Relaxed structures: IrAl

In strained IrAl, one Al atom in 16 (site 2 of 4) was replaced by Si or Cd. All runs used one cell of 32 atoms, in which the atoms and the lattice normal to the strained plane relaxed.

Si substituting for Al (site 2 of 4) in IrAl (P3m1), under -3% of biaxial strain in the (0001) plane, 1 in 16, relaxed in PBE:
{"group": "P3m1", "cell": {"a": 5.553, "c": 16.772}, "sites": [["Al", "1a", 0, 0, 0.1151], ["Al", "1b", "1/3", "2/3", 0.8704], ["Al", "1c", "2/3", "1/3", 0.2539], ["Al", "3d", 0.0019, 0.501, 0.1167], ["Al", "3d", 0.1673, 0.3347, 0.2539], ["Al", "3d", 0.3328, 0.1664, 0.8738], ["Al", "3d", 0.5026, 0.0051, 0.6294], ["Ir", "1b", "1/3", "2/3", 0.3732], ["Ir", "1c", "2/3", "1/3", 0.5109], ["Ir", "1c", "2/3", "1/3", 0.7559], ["Ir", "1c", "2/3", "1/3", 0.9976], ["Ir", "3d", 0.1651, 0.3301, 0.7464], ["Ir", "3d", 0.1653, 0.3307, 0.5145], ["Ir", "3d", 0.1671, 0.3343, 0.9932], ["Ir", "3d", 0.3324, 0.1662, 0.3708], ["Si", "1a", 0, 0, 0.6272]]}

Cd substituting for Al (site 2 of 4) in IrAl (P3m1), under -3% of biaxial strain in the (0001) plane, 1 in 16, relaxed in PBE:
{"group": "P3m1", "cell": {"a": 5.553, "c": 16.994}, "sites": [["Al", "1a", 0, 0, 0.1175], ["Al", "1b", "1/3", "2/3", 0.8785], ["Al", "1c", "2/3", "1/3", 0.2515], ["Al", "3d", 0.0026, 0.5013, 0.6275], ["Al", "3d", 0.1669, 0.3337, 0.2522], ["Al", "3d", 0.3347, 0.1673, 0.8755], ["Al", "3d", 0.5009, 0.0019, 0.1161], ["Cd", "1a", 0, 0, 0.6313], ["Ir", "1b", "1/3", "2/3", 0.3698], ["Ir", "1c", "2/3", "1/3", 0.511], ["Ir", "1c", "2/3", "1/3", 0.7444], ["Ir", "1c", "2/3", "1/3", 0.9931], ["Ir", "3d", 0.1663, 0.3325, 0.997], ["Ir", "3d", 0.1694, 0.3388, 0.7603], ["Ir", "3d", 0.17, 0.34, 0.5044], ["Ir", "3d", 0.3347, 0.1674, 0.3679]]}
